Relaxed structures: HfZrTiN3

In HfZrTiN3, one N atom in 12 (next to 3 Hf and 3 Ti) was replaced by C or O. All runs used one cell of 24 atoms, in which the atoms and the lattice relaxed.

C substituting for N (next to 3 Hf and 3 Ti) in HfZrTiN3 (P3m1), 1 in 12, relaxed in PBEsol (Quantum ESPRESSO):
{"group": "P3m1", "cell": {"a": 6.291, "c": 7.644}, "sites": [["C", "1a", 0, 0, 0.8437], ["Hf", "1b", "1/3", "2/3", 0.6756], ["Hf", "3d", 0.3319, 0.1659, 0.6753], ["N", "1b", "1/3", "2/3", 0.1526], ["N", "1c", "2/3", "1/3", 0.5043], ["N", "3d", 0.0001, 0.5, 0.8416], ["N", "3d", 0.1678, 0.3357, 0.5051], ["N", "3d", 0.334, 0.167, 0.152], ["Ti", "1c", "2/3", "1/3", 0.0026], ["Ti", "3d", 0.1636, 0.3272, 0.0012], ["Zr", "1a", 0, 0, 0.3249], ["Zr", "3d", 0.5003, 0.0007, 0.3236]]}

O substituting for N (next to 3 Hf and 3 Ti) in HfZrTiN3 (P3m1), 1 in 12, relaxed in PBEsol (Quantum ESPRESSO):
{"group": "P3m1", "cell": {"a": 6.282, "c": 7.641}, "sites": [["Hf", "1b", "1/3", "2/3", 0.6741], ["Hf", "3d", 0.3402, 0.1701, 0.6723], ["N", "1b", "1/3", "2/3", 0.1558], ["N", "1c", "2/3", "1/3", 0.5056], ["N", "3d", 0.0009, 0.5005, 0.8418], ["N", "3d", 0.1653, 0.3305, 0.5076], ["N", "3d", 0.3308, 0.1654, 0.148], ["O", "1a", 0, 0, 0.8379], ["Ti", "1c", "2/3", "1/3", 0.002], ["Ti", "3d", 0.1763, 0.3527, 0.0049], ["Zr", "1a", 0, 0, 0.3221], ["Zr", "3d", 0.5004, 0.0008, 0.3262]]}
